Relaxed structures: AlB3N3P

In AlB3N3P, every Al atom was replaced by Ga or In. Each began in the structure of AlB3N3P, and the atoms and the lattice relaxed within its symmetry.

AlB3N3P (Amm2), unstable to distortion according to a learned potential, relaxed in PBEsol (VASP):
{"group": "Amm2", "cell": {"a": 2.569, "b": 6.829, "c": 7.772}, "sites": [["Al", "2a", 0, 0, 0.6595], ["B", "2a", 0, 0, 0.9663], ["B", "4e", 0.5, 0.1556, 0.1998], ["N", "2b", 0.5, 0, 0.8525], ["N", "4d", 0, 0.1864, 0.1101], ["P", "2b", 0.5, 0, 0.4019]]}

AlB3N3P (Amm2), unstable to distortion according to a learned potential, relaxed in vdW-DF3-opt2 (Quantum ESPRESSO):
{"group": "Amm2", "cell": {"a": 2.58, "b": 6.875, "c": 7.805}, "sites": [["Al", "2a", 0, 0, 0.6587], ["B", "2a", 0, 0, 0.9657], ["B", "4e", 0.5, 0.1562, 0.2003], ["N", "2b", 0.5, 0, 0.8525], ["N", "4d", 0, 0.1867, 0.1107], ["P", "2b", 0.5, 0, 0.4013]]}

AlB3N3P (Amm2), unstable to distortion according to a learned potential, relaxed in SCAN (VASP):
{"group": "Amm2", "cell": {"a": 2.563, "b": 6.917, "c": 7.724}, "sites": [["Al", "2a", 0, 0, 0.6592], ["B", "2a", 0, 0, 0.965], ["B", "4e", 0.5, 0.1546, 0.2001], ["N", "2b", 0.5, 0, 0.8511], ["N", "4d", 0, 0.1854, 0.1111], ["P", "2b", 0.5, 0, 0.4023]]}

GaB3N3P (Amm2), unstable to distortion according to a learned potential, relaxed in PBEsol (VASP):
{"group": "Amm2", "cell": {"a": 2.574, "b": 7.445, "c": 10.435}, "sites": [["B", "2a", 0, 0, 0.9341], ["B", "4e", 0.5, 0.2092, 0.2054], ["Ga", "2a", 0, 0, 0.5655], ["N", "2b", 0.5, 0, 0.9319], ["N", "4d", 0, 0.225, 0.6675], ["P", "2b", 0.5, 0, 0.3227]]}

GaB3N3P (Amm2), unstable to distortion according to a learned potential, relaxed in vdW-DF3-opt2 (Quantum ESPRESSO):
{"group": "Amm2", "cell": {"a": 2.579, "b": 7.394, "c": 10.784}, "sites": [["B", "2a", 0, 0, 0.9346], ["B", "4e", 0.5, 0.2094, 0.2053], ["Ga", "2a", 0, 0, 0.5653], ["N", "2b", 0.5, 0, 0.9323], ["N", "4d", 0, 0.2252, 0.6679], ["P", "2b", 0.5, 0, 0.3214]]}

InB3N3P (Amm2), unstable to distortion according to a learned potential, relaxed in PBEsol (VASP):
{"group": "Amm2", "cell": {"a": 2.595, "b": 7.778, "c": 11.322}, "sites": [["B", "2a", 0, 0, 0.9326], ["B", "4e", 0.5, 0.2029, 0.2066], ["In", "2a", 0, 0, 0.5618], ["N", "2b", 0.5, 0, 0.9317], ["N", "4d", 0, 0.2371, 0.6733], ["P", "2b", 0.5, 0, 0.3142]]}

InB3N3P (Amm2), unstable to distortion according to a learned potential, relaxed in vdW-DF3-opt2 (Quantum ESPRESSO):
{"group": "Amm2", "cell": {"a": 2.604, "b": 7.694, "c": 11.578}, "sites": [["B", "2a", 0, 0, 0.9331], ["B", "4e", 0.5, 0.2031, 0.2069], ["In", "2a", 0, 0, 0.56], ["N", "2b", 0.5, 0, 0.9321], ["N", "4d", 0, 0.2376, 0.6731], ["P", "2b", 0.5, 0, 0.3149]]}

InB3N3P (Amm2), unstable to distortion according to a learned potential, relaxed in SCAN (VASP):
{"group": "Amm2", "cell": {"a": 2.582, "b": 7.642, "c": 11.678}, "sites": [["B", "2a", 0, 0, 0.929], ["B", "4e", 0.5, 0.203, 0.2082], ["In", "2a", 0, 0, 0.5623], ["N", "2b", 0.5, 0, 0.9283], ["N", "4d", 0, 0.2373, 0.6747], ["P", "2b", 0.5, 0, 0.3147]]}
